Relaxed structures: Rb3SbSe4

In Rb3SbSe4, every Sb atom was replaced by P, As or Bi. Each began in the structure of Rb3SbSe4, and the atoms and the lattice relaxed within its symmetry.

Rb3SbSe4 (I-43m), relaxed in PBEsol (VASP):
{"group": "I-43m", "cell": {"a": 8.23}, "sites": [["Rb", "6b", 0, 0, 0.5], ["Sb", "2a", 0, 0, 0], ["Se", "8c", 0.1763, 0.1763, 0.8237]]}

Rb3SbSe4 (I-43m), relaxed in r2SCAN (VASP):
{"group": "I-43m", "cell": {"a": 8.346}, "sites": [["Rb", "6b", 0, 0, 0.5], ["Sb", "2a", 0, 0, 0], ["Se", "8c", 0.1735, 0.1735, 0.8265]]}

Rb3SbSe4 (I-43m), relaxed in BEEF-vdW (VASP):
{"group": "I-43m", "cell": {"a": 8.526}, "sites": [["Rb", "6b", 0, 0, 0.5], ["Sb", "2a", 0, 0, 0], ["Se", "8c", 0.1723, 0.1723, 0.8277]]}

Rb3SbSe4 (I-43m), relaxed in LDA (GPAW):
{"group": "I-43m", "cell": {"a": 8.018}, "sites": [["Rb", "6b", 0, 0, 0.5], ["Sb", "2a", 0, 0, 0], ["Se", "8c", 0.1798, 0.1798, 0.8202]]}

Rb3SbSe4 (I-43m), relaxed in vdW-DF2 (SIESTA):
{"group": "I-43m", "cell": {"a": 8.522}, "sites": [["Rb", "6b", 0, 0, 0.5], ["Sb", "2a", 0, 0, 0], ["Se", "8c", 0.1795, 0.1795, 0.8205]]}

Rb3PSe4 (I-43m), unstable to distortion according to a learned potential, relaxed in PBEsol (VASP):
{"group": "I-43m", "cell": {"a": 8.143}, "sites": [["P", "2a", 0, 0, 0], ["Rb", "6b", 0, 0, 0.5], ["Se", "8c", 0.1583, 0.1583, 0.8417]]}

Rb3PSe4 (I-43m), unstable to distortion according to a learned potential, relaxed in r2SCAN (VASP):
{"group": "I-43m", "cell": {"a": 8.243}, "sites": [["P", "2a", 0, 0, 0], ["Rb", "6b", 0, 0, 0.5], ["Se", "8c", 0.156, 0.156, 0.844]]}

Rb3PSe4 (I-43m), unstable to distortion according to a learned potential, relaxed in BEEF-vdW (VASP):
{"group": "I-43m", "cell": {"a": 8.401}, "sites": [["P", "2a", 0, 0, 0], ["Rb", "6b", 0, 0, 0.5], ["Se", "8c", 0.1552, 0.1552, 0.8448]]}

Rb3PSe4 (I-43m), unstable to distortion according to a learned potential, relaxed in LDA (GPAW):
{"group": "I-43m", "cell": {"a": 7.941}, "sites": [["P", "2a", 0, 0, 0], ["Rb", "6b", 0, 0, 0.5], ["Se", "8c", 0.1617, 0.1617, 0.8383]]}

Rb3PSe4 (I-43m), unstable to distortion according to a learned potential, relaxed in vdW-DF2 (SIESTA):
{"group": "I-43m", "cell": {"a": 8.379}, "sites": [["P", "2a", 0, 0, 0], ["Rb", "6b", 0, 0, 0.5], ["Se", "8c", 0.1614, 0.1614, 0.8386]]}

Rb3AsSe4 (I-43m), unstable to distortion according to a learned potential, relaxed in PBEsol (VASP):
{"group": "I-43m", "cell": {"a": 8.173}, "sites": [["As", "2a", 0, 0, 0], ["Rb", "6b", 0, 0, 0.5], ["Se", "8c", 0.1663, 0.1663, 0.8337]]}

Rb3AsSe4 (I-43m), unstable to distortion according to a learned potential, relaxed in r2SCAN (VASP):
{"group": "I-43m", "cell": {"a": 8.282}, "sites": [["As", "2a", 0, 0, 0], ["Rb", "6b", 0, 0, 0.5], ["Se", "8c", 0.1635, 0.1635, 0.8365]]}

Rb3AsSe4 (I-43m), unstable to distortion according to a learned potential, relaxed in BEEF-vdW (VASP):
{"group": "I-43m", "cell": {"a": 8.453}, "sites": [["As", "2a", 0, 0, 0], ["Rb", "6b", 0, 0, 0.5], ["Se", "8c", 0.1631, 0.1631, 0.8369]]}

Rb3AsSe4 (I-43m), unstable to distortion according to a learned potential, relaxed in LDA (GPAW):
{"group": "I-43m", "cell": {"a": 7.965}, "sites": [["As", "2a", 0, 0, 0], ["Rb", "6b", 0, 0, 0.5], ["Se", "8c", 0.1699, 0.1699, 0.8301]]}

Rb3AsSe4 (I-43m), unstable to distortion according to a learned potential, relaxed in vdW-DF2 (SIESTA):
{"group": "I-43m", "cell": {"a": 8.436}, "sites": [["As", "2a", 0, 0, 0], ["Rb", "6b", 0, 0, 0.5], ["Se", "8c", 0.1707, 0.1707, 0.8293]]}

Rb3BiSe4 (I-43m), relaxed in PBEsol (VASP):
{"group": "I-43m", "cell": {"a": 8.238}, "sites": [["Bi", "2a", 0, 0, 0], ["Rb", "6b", 0, 0, 0.5], ["Se", "8c", 0.1833, 0.1833, 0.8167]]}

Rb3BiSe4 (I-43m), relaxed in r2SCAN (VASP):
{"group": "I-43m", "cell": {"a": 8.369}, "sites": [["Bi", "2a", 0, 0, 0], ["Rb", "6b", 0, 0, 0.5], ["Se", "8c", 0.1803, 0.1803, 0.8197]]}

Rb3BiSe4 (I-43m), relaxed in BEEF-vdW (VASP):
{"group": "I-43m", "cell": {"a": 8.559}, "sites": [["Bi", "2a", 0, 0, 0], ["Rb", "6b", 0, 0, 0.5], ["Se", "8c", 0.1792, 0.1792, 0.8208]]}

Rb3BiSe4 (I-43m), relaxed in LDA (GPAW):
{"group": "I-43m", "cell": {"a": 8.024}, "sites": [["Bi", "2a", 0, 0, 0], ["Rb", "6b", 0, 0, 0.5], ["Se", "8c", 0.1871, 0.1871, 0.8129]]}

Rb3BiSe4 (I-43m), relaxed in vdW-DF2 (SIESTA):
{"group": "I-43m", "cell": {"a": 8.547}, "sites": [["Bi", "2a", 0, 0, 0], ["Rb", "6b", 0, 0, 0.5], ["Se", "8c", 0.1868, 0.1868, 0.8132]]}

Rb3PSe4 (I-43m), held on the lattice of Rb3SbSe4, relaxed in HSE06 (VASP):
{"group": "I-43m", "cell": {"a": 8.422}, "sites": [["P", "2a", 0, 0, 0], ["Rb", "6b", 0, 0, 0.5], ["Se", "8c", 0.1522, 0.1522, 0.8478]]}

Rb3PSe4 (I-43m), held on the lattice of Rb3SbSe4, relaxed in PBEsol (VASP):
{"group": "I-43m", "cell": {"a": 8.23}, "sites": [["P", "2a", 0, 0, 0], ["Rb", "6b", 0, 0, 0.5], ["Se", "8c", 0.1567, 0.1567, 0.8433]]}

Rb3PSe4 (I-43m), held on the lattice of Rb3SbSe4, relaxed in r2SCAN (VASP):
{"group": "I-43m", "cell": {"a": 8.346}, "sites": [["P", "2a", 0, 0, 0], ["Rb", "6b", 0, 0, 0.5], ["Se", "8c", 0.1542, 0.1542, 0.8458]]}

Rb3PSe4 (I-43m), held on the lattice of Rb3SbSe4, relaxed in BEEF-vdW (VASP):
{"group": "I-43m", "cell": {"a": 8.527}, "sites": [["P", "2a", 0, 0, 0], ["Rb", "6b", 0, 0, 0.5], ["Se", "8c", 0.1531, 0.1531, 0.8469]]}

Rb3PSe4 (I-43m), held on the lattice of Rb3SbSe4, relaxed in LDA (GPAW):
{"group": "I-43m", "cell": {"a": 8.018}, "sites": [["P", "2a", 0, 0, 0], ["Rb", "6b", 0, 0, 0.5], ["Se", "8c", 0.1602, 0.1602, 0.8398]]}

Rb3PSe4 (I-43m), held on the lattice of Rb3SbSe4, relaxed in vdW-DF2 (SIESTA):
{"group": "I-43m", "cell": {"a": 8.522}, "sites": [["P", "2a", 0, 0, 0], ["Rb", "6b", 0, 0, 0.5], ["Se", "8c", 0.159, 0.159, 0.841]]}
